Relaxed structures: Sb2Te3

A second layer was laid on a sheet of Sb2Te3, in different stackings. The atoms and the in-plane lattice relaxed, and the threefold axis kept the layers from sliding.

A sheet of Sb2Te3, relaxed in PBE+D3(BJ) (Quantum ESPRESSO):
5
Lattice="4.2386 0 0 -2.1193 3.6708 0 0 0 20.3511" pbc="T T F"
Te 0 2.447 6.472
Sb 2.119 1.224 8.196
Te 0 0 10.176
Sb 0 2.447 12.155
Te 2.119 1.224 13.879

A sheet of Sb2Te3, two layers, parallel, Te over Sb, relaxed in PBE+D3(BJ) (Quantum ESPRESSO):
10
Lattice="4.2407 0 0 -2.1204 3.6726 0 0 0 30.8248" pbc="T T F"
Te 0 0 6.545
Sb 0 2.448 8.266
Te 2.12 1.224 10.245
Sb 0 0 12.211
Te 0 2.448 13.947
Te 0 0 16.878
Sb 0 2.448 18.613
Te 2.12 1.224 20.58
Sb 0 0 22.559
Te 0 2.448 24.28

A sheet of Sb2Te3, two layers, parallel, Te over Te, relaxed in PBE+D3(BJ) (Quantum ESPRESSO):
10
Lattice="4.2329 0 0 -2.1164 3.6658 0 0 0 31.5248" pbc="T T F"
Te 0 0 6.491
Sb 0 2.444 8.216
Te 2.116 1.222 10.196
Sb 0 0 12.171
Te 0 2.444 13.906
Te 0 2.444 17.619
Sb 2.116 1.222 19.354
Te 0 0 21.329
Sb 0 2.444 23.309
Te 2.116 1.222 25.033

A sheet of Sb2Te3, two layers, turned 180°, Te over Sb, relaxed in PBE+D3(BJ) (Quantum ESPRESSO):
10
Lattice="4.2432 0 0 -2.1216 3.6747 0 0 0 30.8248" pbc="T T F"
Te 0 0 6.624
Sb 0 2.45 8.342
Te 2.122 1.225 10.326
Sb 0 0 12.295
Te 0 2.45 14.034
Te 0 0 16.794
Sb 2.122 1.225 18.527
Te 0 2.45 20.501
Sb 0 0 22.481
Te 2.122 1.225 24.201

A sheet of Sb2Te3, two layers, turned 180°, Te over Te, relaxed in PBE+D3(BJ) (Quantum ESPRESSO):
10
Lattice="4.2381 0 0 -2.1191 3.6703 0 0 0 31.5248" pbc="T T F"
Te 0 0 6.489
Sb 0 2.447 8.211
Te 2.119 1.223 10.189
Sb 0 0 12.159
Te 0 2.447 13.892
Te 0 2.447 17.633
Sb 0 0 19.365
Te 2.119 1.223 21.336
Sb 0 2.447 23.314
Te 0 0 25.035
